Relaxed structures: Ge3Si

One point defect at a time was put into Ge3Si: Si vacancy (site 1 of 3); Ge vacancy (site 6 of 9). The perfect cell has 36 atoms. Its lattice was held, and the atoms relaxed.

Ge3Si (Cm), relaxed in PBEsol (GPAW):
{"group": "Cm", "cell": {"a": 14.753, "b": 3.963, "c": 9.454, "beta": 105.98}, "sites": [["Ge", "2a", 0.0328, 0.5, 0.1348], ["Ge", "2a", 0.0898, 0.5, 0.7382], ["Ge", "2a", 0.1321, 0, 0.2038], ["Ge", "2a", 0.2028, 0, 0.4706], ["Ge", "2a", 0.2435, 0.5, 0.9222], ["Ge", "2a", 0.258, 0, 0.0784], ["Ge", "2a", 0.3679, 0.5, 0.7948], ["Ge", "2a", 0.423, 0.5, 0.4093], ["Ge", "2a", 0.4659, 0, 0.8671], ["Si", "2a", 0.076, 0, 0.5884], ["Si", "2a", 0.299, 0.5, 0.5343], ["Si", "2a", 0.4092, 0, 0.2582]]}

A neutral Si vacancy (site 1 of 3) in Ge3Si (Cm), 36-atom cell, spin-polarized, relaxed in PBEsol (GPAW):
35
Lattice="7.3766 5.9445 -0.0007 -7.3766 5.9445 0.0007 -2.6016 0 9.0895" pbc="T T T"
Ge 3.58 3.963 0.713
Ge -3.817 5.914 0.66
Ge 3.559 7.957 0.659
Ge 0.181 9.908 1.135
Ge 0.153 1.987 1.212
Ge 0.153 5.939 1.212
Ge 1.414 3.963 1.88
Ge -5.969 5.948 1.882
Ge 1.408 7.922 1.881
Ge -2.01 1.996 2.373
Ge -2.01 5.93 2.373
Ge -1.995 9.908 2.365
Si -2.213 3.963 3.748
Si 5.193 5.931 3.761
Si -2.184 7.939 3.762
Si 1.761 3.963 4.247
Si -5.662 5.949 4.274
Si 1.714 7.922 4.273
Ge -4.386 3.963 4.822
Ge 3.01 5.945 4.845
Ge -4.366 7.926 4.846
Ge -0.404 3.963 5.349
Ge -7.807 5.86 5.459
Ge -0.431 8.011 5.458
Si -0.595 1.97 6.749
Si -0.595 5.956 6.749
Ge -4.137 3.963 7.264
Ge 3.457 5.86 7.261
Ge -3.92 8.011 7.262
Ge -2.324 9.908 7.714
Ge -2.763 1.995 7.868
Ge -2.763 5.931 7.868
Ge -6.491 3.963 8.194
Ge 1.198 5.928 8.372
Ge -6.178 7.943 8.373

A neutral Ge vacancy (site 6 of 9) in Ge3Si (Cm), 36-atom cell, spin-polarized, relaxed in PBEsol (GPAW):
35
Lattice="7.3766 5.9445 -0.0007 -7.3766 5.9445 0.0007 -2.6016 0 9.0895" pbc="T T T"
Ge 3.602 3.967 0.705
Ge 3.602 7.923 0.705
Ge -4.197 5.945 0.918
Ge 0.1 5.945 1.209
Ge 0.371 1.669 1.277
Ge 0.371 10.22 1.277
Ge 1.407 3.892 1.853
Ge 1.407 7.997 1.853
Ge -1.915 1.957 2.335
Ge -1.915 9.932 2.335
Ge -2.117 5.945 2.353
Si -2.173 3.943 3.719
Si 5.19 5.945 3.722
Si -2.173 7.946 3.719
Si -5.616 5.945 4.019
Si 1.76 3.962 4.223
Si 1.76 7.927 4.223
Ge -4.375 3.978 4.784
Ge 3.02 5.945 4.799
Ge -4.375 7.911 4.784
Ge -7.726 5.945 5.304
Ge -0.395 3.966 5.361
Ge -0.395 7.923 5.361
Si -0.59 1.97 6.716
Si -0.599 5.945 6.734
Si -0.59 9.919 6.716
Ge 3.368 5.945 7.227
Ge -4.067 3.981 7.288
Ge -4.067 7.909 7.288
Ge -2.712 1.957 7.914
Ge -2.74 5.945 7.866
Ge -2.712 9.932 7.914
Ge -6.275 4.034 8.442
Ge 1.171 5.945 8.357
Ge -6.275 7.855 8.442
